Relaxed structures: ZrNb3C4

Biaxial strain was applied to ZrNb3C4 in the (0001) plane. Positive strain is tensile. Indices refer to the conventional cell of the ordered crystal (R-3m). On the cubic axes of the simpler crystal in which Zr and Nb aren't told apart, (0001) is of the type {111}. The atoms and the rest of the lattice relaxed, so that the only stress is the imposed one.

ZrNb3C4 (R-3m), -3% biaxial strain in the (0001) plane, relaxed in PBE (VASP):
{"group": "R-3m", "cell": {"a": 3.11, "c": 32.086}, "sites": [["C", "6c", 0, 0, 0.1259], ["C", "6c", 0, 0, 0.3779], ["Nb", "3b", 0, 0, 0.5], ["Nb", "6c", 0, 0, 0.2484], ["Zr", "3a", 0, 0, 0]]}

ZrNb3C4 (R-3m), -1.5% biaxial strain in the (0001) plane, relaxed in PBE (VASP):
{"group": "R-3m", "cell": {"a": 3.158, "c": 31.755}, "sites": [["C", "6c", 0, 0, 0.1259], ["C", "6c", 0, 0, 0.3778], ["Nb", "3b", 0, 0, 0.5], ["Nb", "6c", 0, 0, 0.2483], ["Zr", "3a", 0, 0, 0]]}

ZrNb3C4 (R-3m), +1.5% biaxial strain in the (0001) plane, relaxed in PBE (VASP):
{"group": "R-3m", "cell": {"a": 3.254, "c": 31.137}, "sites": [["C", "6c", 0, 0, 0.1258], ["C", "6c", 0, 0, 0.3779], ["Nb", "3b", 0, 0, 0.5], ["Nb", "6c", 0, 0, 0.2481], ["Zr", "3a", 0, 0, 0]]}

ZrNb3C4 (R-3m), +3% biaxial strain in the (0001) plane, relaxed in PBE (VASP):
{"group": "R-3m", "cell": {"a": 3.302, "c": 30.842}, "sites": [["C", "6c", 0, 0, 0.1258], ["C", "6c", 0, 0, 0.3779], ["Nb", "3b", 0, 0, 0.5], ["Nb", "6c", 0, 0, 0.2479], ["Zr", "3a", 0, 0, 0]]}

ZrNb3C4 (R-3m), +3% biaxial strain in the (0001) plane, other dimensions held, relaxed in PBE (VASP):
{"group": "R-3m", "cell": {"a": 3.302, "c": 31.44}, "sites": [["C", "6c", 0, 0, 0.1259], ["C", "6c", 0, 0, 0.3779], ["Nb", "3b", 0, 0, 0.5], ["Nb", "6c", 0, 0, 0.248], ["Zr", "3a", 0, 0, 0]]}
